Relaxed structures: Sb4Se3Te3

In Sb4Se3Te3, one Te atom in 9 (site 3 of 3) was replaced by P, As or Bi. All runs used one cell of 30 atoms, in which the atoms and the lattice relaxed.

Sb4Se3Te3 (P1), relaxed in PBE+D3(BJ) (VASP):
30
Lattice="7.1667 -4.1433 0.0232 -2.3607 4.1359 9.7007 -7.1723 -8.2963 -0.0108" pbc="T T T"
Se 0.008 -8.293 0.117
Te -3.585 -6.222 0.054
Te 3.583 -6.218 0.073
Se 0.009 -4.147 0.112
Te 3.585 -2.072 0.069
Se 0.011 0 0.108
Sb -1.136 -10.371 1.939
Sb -1.134 -6.224 1.935
Sb -1.132 -2.078 1.931
Sb -4.829 -8.297 1.989
Sb 2.339 -8.294 2.008
Sb 2.341 -4.147 2.004
Se -2.372 -8.296 3.408
Se -2.371 -4.149 3.404
Se 4.798 -4.146 3.423
Se -5.99 -6.223 3.525
Se 1.179 -6.22 3.544
Se 1.181 -2.073 3.54
Te -3.541 -6.231 5.978
Te -3.539 -2.084 5.974
Te 3.629 -2.081 5.993
Te -7.179 -4.157 6.142
Te -0.01 -4.154 6.161
Te -0.009 -0.008 6.157
Sb -4.706 -4.156 7.755
Sb -4.704 -0.009 7.751
Sb 2.465 -0.006 7.77
Sb -1.24 -6.226 7.914
Sb -1.238 -2.08 7.91
Sb -1.236 2.067 7.906

Sb4Se3Te3 (P1), relaxed in LDA (CP2K):
30
Lattice="7.1623 -4.1396 0.0243 -2.3588 4.1296 9.5877 -7.167 -8.2873 -0.0092" pbc="T T T"
Se 0.01 -8.285 0.121
Te -3.582 -6.215 0.058
Te 3.582 -6.212 0.077
Se 0.011 -4.143 0.116
Te 3.583 -2.07 0.072
Se 0.013 -0.001 0.111
Sb -1.134 -10.359 1.928
Sb -1.133 -6.217 1.923
Sb -1.131 -2.075 1.918
Sb -4.828 -8.288 1.971
Sb 2.336 -8.285 1.991
Sb 2.337 -4.143 1.986
Se -2.37 -8.288 3.386
Se -2.368 -4.145 3.381
Se 4.796 -4.143 3.401
Se -5.986 -6.217 3.495
Se 1.178 -6.214 3.514
Se 1.18 -2.072 3.509
Te -3.539 -6.226 5.901
Te -3.537 -2.084 5.896
Te 3.627 -2.081 5.915
Te -7.173 -4.155 6.056
Te -0.009 -4.152 6.075
Te -0.008 -0.01 6.07
Sb -4.704 -4.153 7.655
Sb -4.702 -0.011 7.65
Sb 2.461 -0.008 7.67
Sb -1.235 -6.222 7.814
Sb -1.233 -2.08 7.809
Sb -1.232 2.063 7.804

P substituting for Te (site 3 of 3) in Sb4Se3Te3 (P1), 1 in 9, relaxed in PBE+D3(BJ) (VASP):
30
Lattice="7.0973 -4.0718 0.0046 -2.3555 4.0763 9.6035 -7.1497 -8.2339 0.0156" pbc="T T T"
Te 3.525 -6.115 0.045
Se -0.036 -8.212 0.105
P -3.605 -6.164 0.113
Se -0.021 -4.097 0.102
Te 3.555 -2.061 0.067
Se 0.005 0.009 0.097
Sb -4.71 -8.052 1.813
Sb -1.273 -6.143 1.796
Sb -4.721 -4.238 1.798
Sb -1.116 -2.052 1.934
Sb -1.162 -10.238 1.985
Sb 2.24 -4.117 2.069
Se -2.396 -8.151 3.417
Se 1.083 -6.183 3.438
Se -2.383 -4.107 3.373
Se -5.92 -6.147 3.521
Se 4.725 -4.074 3.455
Se 1.172 -2.014 3.514
Te -3.611 -2.114 5.902
Te 3.518 -2.145 5.952
Te -0.019 -0.02 6.002
Te -3.504 -6.098 6.059
Te -0.039 -4.19 6.068
Te -7.154 -4.14 6.1
Sb 2.452 0.011 7.63
Sb -1.259 -2.099 7.72
Sb -4.764 -4.068 7.843
Sb -4.765 -0.149 7.827
Sb -1.24 2.021 7.778
Sb -1.122 -6.181 8

P substituting for Te (site 3 of 3) in Sb4Se3Te3 (P1), 1 in 9, relaxed in LDA (CP2K):
30
Lattice="7.0643 -4.0663 0.0122 -2.3158 4.103 9.4897 -7.1454 -8.2733 -0.0192" pbc="T T T"
Te 3.501 -6.13 0.044
Se -0.053 -8.237 0.086
P -3.614 -6.19 0.097
Se -0.028 -4.109 0.094
Te 3.535 -2.051 0.074
Se 0.008 0.012 0.098
Sb -4.716 -8.083 1.771
Sb -1.275 -6.162 1.772
Sb -4.717 -4.256 1.77
Sb -1.184 -10.273 1.932
Sb -1.111 -2.062 1.911
Sb 2.229 -4.123 2.043
Se -2.377 -4.129 3.333
Se -2.401 -8.176 3.363
Se 1.072 -6.189 3.408
Se 4.709 -4.074 3.429
Se -5.909 -6.177 3.458
Se 1.165 -2.026 3.481
Te -3.583 -2.106 5.813
Te -3.496 -6.116 5.938
Te 3.521 -2.111 5.87
Te -0.001 -0.001 5.916
Te -0.026 -4.173 5.973
Te -7.122 -4.146 5.982
Sb 2.457 0.037 7.542
Sb -1.235 -2.084 7.618
Sb -4.74 -4.081 7.709
Sb -4.727 -0.133 7.711
Sb -1.214 2.043 7.672
Sb -1.122 -6.178 7.866

As substituting for Te (site 3 of 3) in Sb4Se3Te3 (P1), 1 in 9, relaxed in PBE+D3(BJ) (VASP):
30
Lattice="7.1018 -4.0805 0.0112 -2.3433 4.0934 9.6157 -7.16 -8.2613 0.0012" pbc="T T T"
Se -0.035 -8.232 0.104
As -3.591 -6.184 0.076
Te 3.528 -6.13 0.055
Se -0.015 -4.11 0.111
Te 3.556 -2.065 0.068
Se 0.007 0.007 0.098
Sb -1.252 -6.166 1.824
Sb -4.75 -4.215 1.842
Sb -4.75 -8.129 1.85
Sb -1.121 -2.06 1.93
Sb -1.173 -10.275 1.966
Sb 2.256 -4.122 2.063
Se -2.4 -8.19 3.417
Se -2.378 -4.115 3.386
Se -5.937 -6.176 3.518
Se 1.112 -6.181 3.483
Se 4.74 -4.075 3.453
Se 1.169 -2.024 3.524
Te -3.592 -2.108 5.911
Te 3.549 -2.119 5.944
Te -3.518 -6.139 6.003
Te -0.015 -0.019 6.024
Te -7.154 -4.157 6.086
Te -0.03 -4.177 6.072
Sb 2.459 0.013 7.636
Sb -4.756 -4.094 7.814
Sb -1.252 -2.097 7.751
Sb -4.747 -0.124 7.807
Sb -1.235 2.033 7.791
Sb -1.163 -6.196 7.949

As substituting for Te (site 3 of 3) in Sb4Se3Te3 (P1), 1 in 9, relaxed in LDA (CP2K):
30
Lattice="7.0789 -4.0753 0.0151 -2.3187 4.1084 9.5015 -7.1565 -8.2846 -0.0194" pbc="T T T"
Se -0.046 -8.245 0.093
As -3.595 -6.198 0.069
Te 3.511 -6.141 0.055
Se -0.021 -4.114 0.106
Te 3.543 -2.055 0.074
Se 0.01 0.01 0.1
Sb -4.749 -8.142 1.816
Sb -1.257 -6.177 1.799
Sb -4.744 -4.233 1.813
Sb -1.187 -10.293 1.93
Sb -1.117 -2.066 1.909
Sb 2.245 -4.126 2.037
Se -2.374 -4.129 3.349
Se -2.402 -8.202 3.375
Se 1.102 -6.185 3.446
Se 4.728 -4.073 3.427
Se -5.93 -6.192 3.467
Se 1.168 -2.028 3.489
Te -3.576 -2.105 5.822
Te -3.515 -6.147 5.907
Te 3.545 -2.099 5.865
Te -0.003 -0.005 5.935
Te -7.132 -4.159 5.983
Te -0.025 -4.167 5.978
Sb 2.459 0.028 7.546
Sb -1.238 -2.089 7.644
Sb -4.743 -4.097 7.7
Sb -4.728 -0.122 7.699
Sb -1.219 2.045 7.686
Sb -1.158 -6.193 7.832

Bi substituting for Te (site 3 of 3) in Sb4Se3Te3 (P1), 1 in 9, relaxed in PBE+D3(BJ) (VASP):
30
Lattice="7.1479 -4.1191 0.016 -2.3418 4.1498 9.6677 -7.1874 -8.3061 -0.0364" pbc="T T T"
Bi -3.557 -6.244 0.022
Se -0.012 -8.277 0.108
Te 3.556 -6.186 0.063
Se -0.007 -4.129 0.132
Te 3.582 -2.063 0.051
Se 0.004 -0.009 0.116
Sb -1.157 -10.365 1.913
Sb -4.827 -8.296 1.93
Sb 2.332 -8.311 1.913
Sb -1.129 -2.086 1.932
Sb -1.135 -6.199 1.955
Sb 2.3 -4.133 2.047
Se -2.4 -8.287 3.402
Se -2.381 -4.153 3.41
Se 4.782 -4.097 3.431
Se -5.994 -6.246 3.495
Se 1.163 -6.121 3.609
Se 1.127 -2.102 3.579
Te -3.541 -6.244 5.851
Te -3.546 -2.058 5.916
Te 3.652 -2.021 5.92
Te -7.196 -4.145 6.076
Te -0.035 -4.122 6.1
Te -0.023 0 6.111
Sb -4.713 -4.172 7.649
Sb -4.718 0.002 7.707
Sb 2.477 0.03 7.666
Sb -1.217 -6.196 7.894
Sb -1.245 -2.069 7.866
Sb -1.221 2.084 7.872

Bi substituting for Te (site 3 of 3) in Sb4Se3Te3 (P1), 1 in 9, relaxed in LDA (CP2K):
30
Lattice="7.1428 -4.1152 0.0182 -2.3402 4.1401 9.5518 -7.1844 -8.3021 -0.0297" pbc="T T T"
Bi -3.575 -6.229 0.035
Se -0.01 -8.273 0.113
Te 3.553 -6.186 0.071
Se -0.003 -4.128 0.135
Te 3.58 -2.061 0.058
Se 0.009 -0.009 0.116
Sb -1.159 -10.356 1.907
Sb -4.823 -8.283 1.911
Sb 2.33 -8.297 1.912
Sb -1.152 -6.201 1.918
Sb -1.127 -2.085 1.913
Sb 2.296 -4.132 2.033
Se -2.398 -8.279 3.38
Se -2.378 -4.153 3.382
Se 4.784 -4.092 3.408
Se -5.989 -6.241 3.47
Se 1.132 -2.098 3.542
Se 1.16 -6.127 3.571
Te -3.549 -6.238 5.793
Te -3.549 -2.069 5.843
Te 3.643 -2.032 5.85
Te -7.185 -4.152 5.997
Te -0.028 -4.131 6.011
Te -0.021 -0.008 6.02
Sb -4.72 -4.163 7.585
Sb -4.716 -0.014 7.619
Sb 2.471 0.023 7.569
Sb -1.217 -6.201 7.785
Sb -1.24 -2.08 7.756
Sb -1.218 2.076 7.767
